Crystal record: LiNiGe3O8 (Pc)

The starting structure is that of NaAlSi3O8 (Pc), with Al replaced by Ni, Na replaced by Li, and Si replaced by Ge.

VASP relaxed the atoms and the lattice in PBE+U, with PBE PAW potentials (Li_sv, O, Ni_pv, Ge_d), a 520 eV cutoff, Gaussian smearing of 0.05 eV, U = 6.2 eV on Ni d and 4×5×3 k-points along the computed cell's own vectors. r2SCAN was run once at that geometry, with no U, from the same starting spins. The spins are collinear and spin–orbit coupling is left out, so no moment has an orbital part. An atom's moment is the part within a sphere round it, so the atoms' moments needn't add up to the cell's. In a test, such moments on V to Ni lay typically 0.2 to 0.4 μB from measured ordered moments. In a test, a search of spin orders like the one below ended with antiparallel spins for three in four known antiferromagnets, and with parallel ones for seven in eight ferromagnets.

Computing times, on virtual CPUs of a shared Intel Xeon server
Method | k-points | Work | Runs | Total CPU time
PBE+U (VASP) | 4×5×3 | 1 cell of 26 atoms, relaxed | 18 | 17 h
r2SCAN (VASP) | 4×5×3 | 1 cell of 26 atoms, fixed geometry | 1 | 3.1 h
A total includes any relaxation, mostly from another method's geometry, and further runs for band edges, spin states, other properties or references, whose cells and meshes can differ.

The atoms moved far, or the cell changed much in shape, as it relaxed. So its bonds may not be those of the starting structure. The PBE+U formation energy is against the pure elements, each relaxed by the same method but with no U on Ni. It includes the fitted corrections of Wang et al. (2021) that the Materials Project uses: −0.687 eV for each O and −2.541 eV for each Ni. In a test on known compounds, such values lay typically 0.05 eV per atom from measured enthalpies, and over 0.18 in one case of ten. It doesn't show whether the crystal is stable against other compounds.

The crystal is monoclinic (Pc). Its 26-atom cell in extended XYZ format, in Å:
26
Lattice="8.1989 0 0.3159 0 5.0737 0 -7.5941 0 8.3716" pbc="T T T"
Li -3.799 0.925 8.403
Li -0.002 4.149 4.218
O -0.888 3.331 5.905
O -1.479 3.742 2.716
O -2.292 0.676 7.03
O 5.95 1.212 1.784
O 1.505 4.397 2.845
O 2.153 3.862 5.97
O 2.909 1.743 1.719
O -5.276 1.332 6.901
O -3.562 2.502 4.924
O 4.184 4.923 3.539
O 0.387 0.151 7.725
O 0.235 2.572 0.738
O -1.29 0.806 4.262
O 5.772 3.513 0.276
O 1.975 1.56 4.462
O -5.087 4.267 8.448
Ni -2.001 1.874 5.631
Ni 1.796 3.2 1.445
Ge -2.317 0.237 2.955
Ge -1.138 4.429 7.277
Ge 6.775 2.765 1.538
Ge 2.659 0.644 3.091
Ge 2.978 2.309 5.724
Ge -6.114 4.836 7.14

Spin moments in μB, in the same order of atoms:
PBE+U: 0.00 0.00 0.16 0.00 0.16 0.00 −0.16 0.00 −0.16 0.00 0.18 −0.01 0.01 −0.18 0.14 0.00 0.00 −0.14 2.12 −2.12 0.01 0.01 −0.01 −0.01 0.01 −0.01
r2SCAN: 0.00 0.00 0.19 0.01 0.19 0.00 −0.19 0.00 −0.19 −0.01 0.21 −0.01 0.01 −0.21 0.17 0.00 0.00 −0.17 1.98 −1.98 0.00 0.01 −0.01 −0.01 0.01 0.00

Net spin moment of the 26-atom cell: PBE+U gives 0.00 μB, r2SCAN gives 0.00 μB
Formation energy: PBE+U gives −1.861 eV/atom
Volume: PBE+U gives 13.86 Å³ per atom

In PBE+U the state given has antiparallel spins that cancel, and a gap at the computed k-points. Its spins started with sizes of 1 μB on Ni. The crystal was first relaxed from a start with parallel spins, and one other pattern of signs was then tried at that geometry. That lay 2 meV per atom of Ni below the first state, so it was relaxed in its turn and is the one given. The first had parallel spins, with a net moment of 6.00 μB for this cell. So small a difference leaves the true order open. The relaxation kept the symmetry of the atoms and their starting spins. Any distortions of under 0.02 Å were then averaged out.